Relaxed structures: YTiO3

In YTiO3, every Ti atom was replaced by Sc, V or Mn. Each began in the structure of YTiO3, and the atoms and the lattice relaxed within its symmetry.

YVO3 (P63/mmc), spin-polarized, unstable to distortion according to a learned potential, relaxed in PBE (Quantum ESPRESSO):
{"group": "P6_3/mmc", "cell": {"a": 3.458, "c": 12.261}, "sites": [["O", "2b", 0, 0, 0.25], ["O", "4f", "1/3", "2/3", 0.0873], ["V", "2c", "1/3", "2/3", 0.25], ["Y", "2a", 0, 0, 0]]}

YScO3 (P63/mmc), held on the lattice of YTiO3, relaxed in PBE (Quantum ESPRESSO):
{"group": "P6_3/mmc", "cell": {"a": 3.51, "c": 12.117}, "sites": [["O", "2b", 0, 0, 0.25], ["O", "4f", "1/3", "2/3", 0.0824], ["Sc", "2c", "1/3", "2/3", 0.25], ["Y", "2a", 0, 0, 0]]}
